Relaxed structures: GeBiSbTe4

In a sheet of GeBiSbTe4, every Bi atom was replaced by Sc, Y or In. Each began in the structure of GeBiSbTe4, and the atoms and the in-plane lattice relaxed within its symmetry.

A sheet of GeBiSbTe4, relaxed in PBEsol (GPAW):
7
Lattice="4.2204 0 0 -2.1102 3.6549 0 0 0 24.1061" pbc="T T F"
Te 0 0 6.535
Sb 0 2.437 8.23
Te 2.11 1.218 10.199
Bi 0 0 12.302
Te 0 2.437 14.122
Ge 2.11 1.218 16.158
Te 0 0 17.548

A sheet of GeScSbTe4, relaxed in PBEsol (GPAW):
7
Lattice="4.0862 0 0 -2.0431 3.5387 0 0 0 23.8644" pbc="T T F"
Te 0 0 6.448
Sb 0 2.359 8.17
Te 2.043 1.18 10.264
Sc 0 0 12.075
Te 0 2.359 13.674
Ge 2.043 1.18 16.049
Te 0 0 17.51

A sheet of GeYSbTe4, relaxed in PBEsol (GPAW):
7
Lattice="4.1635 0 0 -2.0818 3.6057 0 0 0 24.0696" pbc="T T F"
Te 0 0 6.463
Sb 0 2.404 8.142
Te 2.082 1.202 10.203
Y 0 0 12.181
Te 0 2.404 13.923
Ge 2.082 1.202 16.288
Te 0 0 17.72

A sheet of GeInSbTe4, relaxed in PBEsol (GPAW):
7
Lattice="4.191 0 0 -2.0955 3.6295 0 0 0 23.9372" pbc="T T F"
Te 0 0 6.626
Sb 0 2.42 8.327
Te 2.095 1.21 10.333
In 0 0 12.224
Te 0 2.42 13.802
Ge 2.095 1.21 15.866
Te 0 0 17.271

A sheet of GeYSbTe4, held on the lattice of GeBiSbTe4, relaxed in PBEsol (GPAW):
7
Lattice="4.2181 0 0 -2.109 3.653 0 0 0 24.1061" pbc="T T F"
Te 0 0 6.556
Sb 0 2.435 8.204
Te 2.109 1.218 10.25
Y 0 0 12.204
Te 0 2.435 13.913
Ge 2.109 1.218 16.281
Te 0 0 17.688
